Relaxed structures: RhPt2

In strained RhPt2, one Rh atom in 9 was replaced by Pd or Au. All runs used one cell of 27 atoms, in which the atoms and the lattice normal to the strained plane relaxed.

Pd substituting for Rh in RhPt2 (P-3m1), under +1.5% of biaxial strain in the (0001) plane ({111} on the underlying cubic axes), 1 in 9, relaxed in PBE (VASP):
{"group": "R-3m", "cell": {"a": 8.456, "c": 20.103}, "sites": [["Pd", "3a", 0, 0, 0], ["Pt", "18h", 0.11, 0.555, 0.5571], ["Pt", "18h", 0.1109, 0.5555, 0.2241], ["Pt", "18h", 0.111, 0.222, 0.2235], ["Rh", "6c", 0, 0, 0.3329], ["Rh", "18f", 0, 0.3365, 0]]}

Au substituting for Rh in RhPt2 (P-3m1), under +1.5% of biaxial strain in the (0001) plane ({111} on the underlying cubic axes), 1 in 9, relaxed in PBE (VASP):
{"group": "R-3m", "cell": {"a": 8.456, "c": 20.191}, "sites": [["Au", "3a", 0, 0, 0], ["Pt", "18h", 0.1085, 0.5543, 0.5565], ["Pt", "18h", 0.111, 0.2221, 0.2233], ["Pt", "18h", 0.1111, 0.2221, 0.5575], ["Rh", "6c", 0, 0, 0.3327], ["Rh", "18f", 0, 0.3388, 0]]}
